Relaxed structures: FeCu

Films of FeCu with (110) faces were cut to different thicknesses. Each has the bulk's composition, and bare surfaces. Indices refer to the conventional cell of the ordered crystal (P4/mmm). On the cubic axes of the simpler crystal in which Cu and Fe aren't told apart, (110) is of the type {100}. The in-plane lattice was held at the bulk's, and all atoms relaxed.

FeCu (P4/mmm), spin-polarized, relaxed in PBEsol (VASP):
{"group": "P4/mmm", "cell": {"a": 2.461, "c": 3.725}, "sites": [["Cu", "1a", 0, 0, 0], ["Fe", "1d", 0.5, 0.5, 0.5]]}

The (110) surface of FeCu (P4/mmm), 3.5 Å film, spin-polarized, relaxed in PBEsol (VASP):
4
Lattice="3.7238 0 0 0 3.4805 0 0 0 14.7416" pbc="T T F"
Cu 0 1.74 6.515
Fe 1.862 0 6.59
Cu 0 0 8.226
Fe 1.862 1.74 8.152

The (110) surface of FeCu (P4/mmm), 5.2 Å film, spin-polarized, relaxed in PBEsol (VASP):
6
Lattice="3.7238 0 0 0 3.4805 0 0 0 16.4832" pbc="T T F"
Fe 1.862 0 6.544
Cu 0 1.74 6.528
Cu 0 0 8.242
Fe 1.862 1.74 8.242
Fe 1.862 0 9.939
Cu 0 1.74 9.955

The (110) surface of FeCu (P4/mmm), 7.0 Å film, spin-polarized, relaxed in PBEsol (VASP):
8
Lattice="3.7238 0 0 0 3.4805 0 0 0 18.2248" pbc="T T F"
Cu 0 1.74 6.516
Fe 1.862 0 6.553
Fe 1.862 1.74 8.188
Cu 0 0 8.252
Fe 1.862 0 10.037
Cu 0 1.74 9.972
Cu 0 0 11.709
Fe 1.862 1.74 11.672

The (110) surface of FeCu (P4/mmm), 8.7 Å film, spin-polarized, relaxed in PBEsol (VASP):
10
Lattice="3.7238 0 0 0 3.4805 0 0 0 19.9664" pbc="T T F"
Fe 1.862 0 6.539
Cu 0 1.74 6.517
Cu 0 0 8.25
Fe 1.862 1.74 8.196
Fe 1.862 0 9.983
Cu 0 1.74 9.983
Cu 0 0 11.717
Fe 1.862 1.74 11.77
Fe 1.862 0 13.428
Cu 0 1.74 13.449
